Relaxed structures: CaIrAu

In CaIrAu, a fraction x of the Au atoms was replaced by Ru. Every composition used one cell of 12 atoms with 4 of these sites, and the atoms and the lattice relaxed.

CaIrAu (Imma), relaxed in vdW-DF3-opt2 (Quantum ESPRESSO):
{"group": "Imma", "cell": {"a": 5.34, "b": 5.57, "c": 7.746}, "sites": [["Au", "4b", 0, 0, 0.5], ["Ca", "4e", 0, 0.25, 0.1166], ["Ir", "4d", 0.25, 0.25, 0.75]]}

CaIrAu (Imma), relaxed in vdW-DF-cx (SIESTA):
{"group": "Imma", "cell": {"a": 5.307, "b": 5.57, "c": 7.768}, "sites": [["Au", "4b", 0, 0, 0.5], ["Ca", "4e", 0, 0.25, 0.1168], ["Ir", "4d", 0.25, 0.25, 0.75]]}

Ca4Ir4RuAu3 (P2/m), relaxed in PBEsol (our DFT code):
{"group": "P2/m", "cell": {"a": 5.459, "b": 5.34, "c": 7.6, "beta": 91.04}, "sites": [["Au", "1c", 0, 0, 0.5], ["Au", "1e", 0.5, 0.5, 0], ["Au", "1g", 0.5, 0, 0.5], ["Ca", "2m", 0.2511, 0, 0.881], ["Ca", "2n", 0.2556, 0.5, 0.6212], ["Ir", "4o", 0.229, 0.2469, 0.241], ["Ru", "1b", 0, 0.5, 0]]}

Ca2Ir2RuAu (C2/m), relaxed in r2SCAN (our DFT code):
{"group": "C2/m", "cell": {"a": 8.971, "b": 5.427, "c": 5.448, "beta": 123.82}, "sites": [["Au", "2d", 0, 0.5, 0.5], ["Ca", "4i", 0.1208, 0, 0.3629], ["Ir", "4e", 0.25, 0.25, 0], ["Ru", "2b", 0, 0.5, 0]]}

Ca2Ir2RuAu (C2/m), relaxed in PBEsol (our DFT code):
{"group": "C2/m", "cell": {"a": 8.942, "b": 5.386, "c": 5.408, "beta": 123.95}, "sites": [["Au", "2d", 0, 0.5, 0.5], ["Ca", "4i", 0.1212, 0, 0.3644], ["Ir", "4e", 0.25, 0.25, 0], ["Ru", "2b", 0, 0.5, 0]]}

Ca2Ir2RuAu (C2/m), relaxed in vdW-DF3-opt2 (Quantum ESPRESSO):
{"group": "C2/m", "cell": {"a": 8.974, "b": 5.425, "c": 5.437, "beta": 123.87}, "sites": [["Au", "2d", 0, 0.5, 0.5], ["Ca", "4i", 0.1211, 0, 0.364], ["Ir", "4e", 0.25, 0.25, 0], ["Ru", "2b", 0, 0.5, 0]]}

Ca2Ir2RuAu (C2/m), relaxed in r2SCAN+rVV10 (our DFT code):
{"group": "C2/m", "cell": {"a": 8.946, "b": 5.407, "c": 5.424, "beta": 123.87}, "sites": [["Au", "2d", 0, 0.5, 0.5], ["Ca", "4i", 0.121, 0, 0.3638], ["Ir", "4e", 0.25, 0.25, 0], ["Ru", "2b", 0, 0.5, 0]]}

Ca2Ir2RuAu (C2/m), relaxed in HSE06 (our DFT code):
{"group": "C2/m", "cell": {"a": 8.968, "b": 5.408, "c": 5.459, "beta": 123.84}, "sites": [["Au", "2d", 0, 0.5, 0.5], ["Ca", "4i", 0.1197, 0, 0.3594], ["Ir", "4e", 0.25, 0.25, 0], ["Ru", "2b", 0, 0.5, 0]]}

Ca2Ir2RuAu (C2/m), relaxed in vdW-DF-cx (SIESTA):
{"group": "C2/m", "cell": {"a": 8.914, "b": 5.415, "c": 5.424, "beta": 123.59}, "sites": [["Au", "2d", 0, 0.5, 0.5], ["Ca", "4i", 0.121, 0, 0.3633], ["Ir", "4e", 0.25, 0.25, 0], ["Ru", "2b", 0, 0.5, 0]]}

Ca4Ir4Ru3Au (P2/m), relaxed in PBEsol (our DFT code):
{"group": "P2/m", "cell": {"a": 5.307, "b": 5.374, "c": 7.45, "beta": 92.67}, "sites": [["Au", "1f", 0, 0.5, 0.5], ["Ca", "2m", 0.2501, 0, 0.6243], ["Ca", "2n", 0.2441, 0.5, 0.8775], ["Ir", "4o", 0.2634, 0.2506, 0.2458], ["Ru", "1a", 0, 0, 0], ["Ru", "1d", 0.5, 0, 0], ["Ru", "1h", 0.5, 0.5, 0.5]]}

CaIrRu (Imma), relaxed in r2SCAN (our DFT code):
{"group": "Imma", "cell": {"a": 5.08, "b": 5.429, "c": 7.687}, "sites": [["Ca", "4e", 0, 0.25, 0.3738], ["Ir", "4a", 0, 0, 0], ["Ru", "4d", 0.25, 0.25, 0.75]]}

CaIrRu (Imma), relaxed in PBEsol (our DFT code):
{"group": "Imma", "cell": {"a": 5.078, "b": 5.389, "c": 7.601}, "sites": [["Ca", "4e", 0, 0.25, 0.3736], ["Ir", "4a", 0, 0, 0], ["Ru", "4d", 0.25, 0.25, 0.75]]}

CaIrRu (Imma), relaxed in HSE06 (our DFT code):
{"group": "Imma", "cell": {"a": 4.975, "b": 5.406, "c": 7.816}, "sites": [["Ca", "4e", 0, 0.25, 0.3736], ["Ir", "4a", 0, 0, 0], ["Ru", "4d", 0.25, 0.25, 0.75]]}
